Cubic Ti3YN from first principles

Ti3YN was derived from Ti3InN (Pm-3m) by replacing In by Y.

How was it computed?
We optimised the atoms and lattice with plane-wave PBEsol in Quantum ESPRESSO, keeping the symmetry. For comparison we relaxed it with the machine-learned potential SevenNet-l3i5.

Computing times, on virtual CPUs of a shared server
Method | k-points | One run
PBEsol (Quantum ESPRESSO) | 10×10×10 | 2.4 min on 4 CPUs
r2SCAN (GPAW) | 10×10×10 | not given
HSE06 (VASP) | 5×5×5 | not given
SevenNet-l3i5 | n/a | under 1 s on 1 CPU
One run is the wall time to compute the 5-atom cell from scratch, at fixed geometry with those k-points, plus any analysis of its bands, orbitals and charges, which differs between methods.

The density of states is a broadened average over interpolated bands, and can be 20% or more from the value at the Fermi level itself.

Where are the atoms?
{"space_group": "Pm-3m (No. 221)", "abc_angstrom": [4.275, 4.275, 4.275], "angles": [90, 90, 90], "sites": [["N", "1b", 0.5, 0.5, 0.5], ["Ti", "3c", 0, 0.5, 0.5], ["Y", "1a", 0, 0, 0]]}

What does the calculation predict?
Property | Method and value
Formation energy (eV/atom) | PBEsol gives −0.588, SevenNet-l3i5 gives −0.595
Volume per atom (Å³) | PBEsol gives 15.63, SevenNet-l3i5 gives 16.44
Bulk modulus (GPa) | SevenNet-l3i5 gives 94
Density of states at E_F (states/eV per atom) | PBEsol gives 1.15

It has no band gap in PBEsol, and the states at the Fermi level are mainly Ti d and Y d.

What is known of its stability?
At 0 K, SevenNet-l3i5 finds no imaginary vibration in a supercell of 40 atoms.